Relaxed structures: Ge3N4

The amount of Al in Ge3N4 was varied, by putting it in place of one Ge atom in cells of 28 and 14 atoms. In each cell the atoms and the lattice relaxed.

Al substituting for Ge in Ge3N4 (P63/m), 8.33% Al, spin-polarized, relaxed in PBEsol (VASP):
28
Lattice="0 0 6.1518 6.9824 4.021 0 -7.0003 4.0519 0" pbc="T T T"
N -2.127 1.465 1.002
Ge 1.181 2.597 1.002
Al 4.162 3.767 1.002
N 2.316 4.031 1.002
N -4.71 5.158 1.002
N -0.213 5.512 1.002
Ge 1.624 5.726 1.002
Ge -1.658 2.327 2.526
N 0.181 2.561 2.544
N 4.673 2.902 2.546
Ge -4.165 4.313 2.538
Ge -1.21 5.522 2.549
N 2.111 6.622 2.537
N -2.339 4.051 2.55
N -2.142 1.462 4.077
Ge 1.182 2.585 4.077
Ge 4.189 3.739 4.077
N 2.343 4.024 4.077
N -4.71 5.154 4.077
N -0.178 5.47 4.077
Ge 1.647 5.737 4.077
Ge -1.658 2.327 5.629
N 0.181 2.561 5.611
N 4.673 2.902 5.609
N -2.339 4.051 5.604
Ge -4.165 4.313 5.617
Ge -1.21 5.522 5.606
N 2.111 6.622 5.618

Al substituting for Ge in Ge3N4 (P63/m), 16.7% Al, spin-polarized, relaxed in PBEsol (VASP):
14
Lattice="0 0 3.0782 7.0135 4.0067 0 -7.0406 4.0534 0" pbc="T T T"
N -2.135 1.469 1.002
Ge 1.189 2.581 1.002
Al 4.181 3.745 1.002
N 2.325 4.02 1.002
N -4.722 5.153 1.002
N -0.211 5.487 1.002
Ge 1.621 5.715 1.002
Ge -1.656 2.321 2.541
N 0.189 2.537 2.541
N 4.681 2.893 2.541
N -2.348 4.046 2.541
Ge -4.175 4.305 2.541
Ge -1.239 5.541 2.541
N 2.109 6.608 2.541
